Relaxed structures: WMoS3Se

In WMoS3Se, one Mo atom in 4 was replaced by Cr, Fe or Re. All runs used one cell of 24 atoms, in which the atoms and the lattice relaxed.

Cr substituting for Mo in WMoS3Se (P3m1), 1 in 4, relaxed in PBE+D3(BJ) (doubtful):
{"group": "P3m1", "cell": {"a": 6.339, "c": 12.231}, "sites": [["Cr", "1c", "2/3", "1/3", 0.7478], ["Mo", "3d", 0.166, 0.3321, 0.7476], ["S", "1a", 0, 0, 0.6196], ["S", "1a", 0, 0, 0.8754], ["S", "1c", "2/3", "1/3", 0.3845], ["S", "3d", 0.1668, 0.3335, 0.3847], ["S", "3d", 0.5054, 0.0108, 0.8712], ["S", "3d", 0.5055, 0.0111, 0.6239], ["Se", "1c", "2/3", "1/3", 0.1154], ["Se", "3d", 0.1668, 0.3335, 0.1152], ["W", "1a", 0, 0, 0.2573], ["W", "3d", 0.5, 0, 0.2573]]}

Re substituting for Mo in WMoS3Se (P3m1), 1 in 4, relaxed in PBE+D3(BJ):
{"group": "P3m1", "cell": {"a": 6.382, "c": 12.204}, "sites": [["Mo", "3d", 0.1648, 0.3296, 0.7476], ["Re", "1c", "2/3", "1/3", 0.7476], ["S", "1a", 0, 0, 0.6198], ["S", "1a", 0, 0, 0.8752], ["S", "1c", "2/3", "1/3", 0.3843], ["S", "3d", 0.1667, 0.3335, 0.3844], ["S", "3d", 0.5011, 0.0022, 0.8732], ["S", "3d", 0.5012, 0.0024, 0.6219], ["Se", "1c", "2/3", "1/3", 0.1157], ["Se", "3d", 0.1667, 0.3334, 0.1156], ["W", "1a", 0, 0, 0.2574], ["W", "3d", 0.5, 0, 0.2574]]}
